Relaxed structures: Cd3Zn2Te5

In Cd3Zn2Te5, a fraction x of the Cd atoms was replaced by Hg. Every composition used one cell of 10 atoms with 3 of these sites, and the atoms and the lattice relaxed.

Cd2HgZn2Te5 (Cm), relaxed in PBE (VASP):
{"group": "Cm", "cell": {"a": 23.759, "b": 4.553, "c": 6.434, "beta": 105.7}, "sites": [["Cd", "2a", 0.3937, 0.5, 0.8947], ["Cd", "2a", 0.4996, 0, 0.4967], ["Hg", "2a", 0.1069, 0, 0.1076], ["Te", "2a", 0.1058, 0.5, 0.8376], ["Te", "2a", 0.2063, 0, 0.478], ["Te", "2a", 0.294, 0.5, 0.0652], ["Te", "2a", 0.3938, 0, 0.6284], ["Te", "2a", 0.4998, 0.5, 0.2343], ["Zn", "2a", 0.2036, 0.5, 0.7075], ["Zn", "2a", 0.2964, 0, 0.3]]}

CdHg2Zn2Te5 (Imm2), relaxed in r2SCAN (VASP):
{"group": "Imm2", "cell": {"a": 4.506, "b": 22.676, "c": 6.362}, "sites": [["Cd", "2b", 0, 0.5, 0.9959], ["Hg", "4d", 0, 0.1075, 0.0021], ["Te", "2a", 0, 0, 0.2322], ["Te", "4d", 0, 0.2067, 0.2727], ["Te", "4d", 0, 0.3941, 0.232], ["Zn", "4d", 0, 0.2968, 0.0041]]}

CdHg2Zn2Te5 (Imm2), relaxed in PBE (VASP):
{"group": "Imm2", "cell": {"a": 4.56, "b": 22.893, "c": 6.438}, "sites": [["Cd", "2b", 0, 0.5, 0.9966], ["Hg", "4d", 0, 0.1069, 0.0012], ["Te", "2a", 0, 0, 0.2348], ["Te", "4d", 0, 0.2064, 0.2721], ["Te", "4d", 0, 0.394, 0.2324], ["Zn", "4d", 0, 0.2965, 0.0037]]}

Hg3Zn2Te5 (Imm2), relaxed in PBE (VASP):
{"group": "Imm2", "cell": {"a": 4.565, "b": 22.883, "c": 6.456}, "sites": [["Hg", "2b", 0, 0.5, 0.0037], ["Hg", "4d", 0, 0.107, 0.9992], ["Te", "2a", 0, 0, 0.7675], ["Te", "4d", 0, 0.2064, 0.7272], ["Te", "4d", 0, 0.3939, 0.7668], ["Zn", "4d", 0, 0.2964, 0.9962]]}
